Computed properties of BSeF (P3m1)

The starting structure is a calculated one from the Alexandria database (agm002105396).

The geometry is from r2SCAN+D3(BJ) (VASP, 520 eV cutoff) under symmetry constraints. Single-point runs followed with the hybrid HSE06+D3(BJ) (VASP).

Computing times, on virtual CPUs of a shared Intel Xeon server
Method | k-points | One run
r2SCAN+D3(BJ) (VASP) | 11×11×6 | 90 s on 1 CPU
r2SCAN+rVV10 (VASP) | 11×11×6 | 3.3 min on 1 CPU
DD-PBE0 (VASP) | 6×6×3 | 1.7 min on 1 CPU
HSE06+D3(BJ) (VASP) | 5×5×3 | 87 s on 1 CPU
RPA@r2SCAN (VASP) | n/a | 20 min on 8 CPUs
HSE06+BSE (VASP) | 10×10×6 | 5.1 min on 16 CPUs
One run is the wall time to compute the 3-atom cell from scratch, at fixed geometry with those k-points, plus any analysis of its bands, orbitals and charges, which differs between methods. One run of DD-PBE0 (VASP) leaves out the run for its permittivity. Semilocal runs correct the energies, forces and stresses of HSE06+D3(BJ) (VASP) for a coarse k-mesh, and a single run's time leaves them out. The time of a method with +BSE in its name includes its semilocal bands and screening, but not the run whose gap it borrows. The RPA's time for a cell covers about twenty starts of its program, on the primitive cell and several k-meshes, which count as one run.

For the thermal conductivity, force constants were fitted to randomly displaced supercells, with k-meshes of their own, for the phonons' Boltzmann equation with three-phonon, four-phonon and isotope scattering. The crystal is perfect, ordered and at its 0 K volume, and conduction and scattering by electrons are left out. With r2SCAN or PBEsol, half of about 90 measured crystals came within a fifth and nine in ten within a factor of 2, not counting the softest and most anharmonic, for which no value is given. Where no program gave Born charges under r2SCAN, PBEsol's were used, which in eleven tests changed a value by up to 4%. Where vibrations are sensitive to thermal motion, as here, PBEsol has typically come out a sixth too low. In about ten layered crystals, r2SCAN with dispersion was typically 40% too high along the layers, and 0.8 to 2.2 times the measured value across them. A learned potential lacks long-range dipole forces, and is typically 10 to 25% from DFT. The HSE06+D3(BJ) k-mesh is coarse, which can put its gap about 0.05 eV off.

The crystal is trigonal, P3m1 (No. 156), with a = 3.273 Å, c = 5.082 Å. Its sites are B 1a (0, 0, 0.003); F 1a (0, 0, 0.737); Se 1b (1/3, 2/3, 0.183).

Property | r2SCAN+D3(BJ) | HSE06+D3(BJ)
Band gap (eV) | 3.49 | 4.11
Formation energy (eV/atom) | −1.393 | n/a
Volume per atom (Å³) | 15.72 | n/a
Mean lattice thermal conductivity at 300 K (W/(m K)) | 16.1 | n/a

In r2SCAN+D3(BJ) the gap is indirect; the valence edge is mainly Se p. Excitons were added by the Bethe-Salpeter equation (HSE06+BSE, in VASP), on r2SCAN bands moved rigidly to the gap of HSE06+D3(BJ). In tests, such excitons' binding energies lay 10 to 90% above those of published calculations. The ions are held still. In a polar crystal their screening weakens the real binding, at times severalfold if it is well under 1 eV. The equation's k-mesh and limited bands can put its refractive index 5% off, or 10% near the absorption edge. HSE06's gap is often 1 to 3 eV too narrow in a wide-gap crystal, and about 1 eV in a thin film, which puts the excitons too low by as much, and an index up to 15% too high. In HSE06+BSE, the lowest direct exciton's binding energy is 0.58 eV, the lowest bright exciton's energy is 4.48 eV and the mean refractive index at 589 nm is 2.40. The binding energy counts from the smallest direct gap, and that exciton is bright.

At 0 K, r2SCAN+D3(BJ) finds no imaginary vibration at the zone centre. The RPA's numerical error is about 5 meV per atom in a crystal with a clear gap and 15 in one without, or at times three times that, so it doesn't resolve smaller differences. In RPA@r2SCAN (VASP), at the r2SCAN+D3(BJ) geometry, this crystal's formation energy from the elements is −1.394 eV/atom.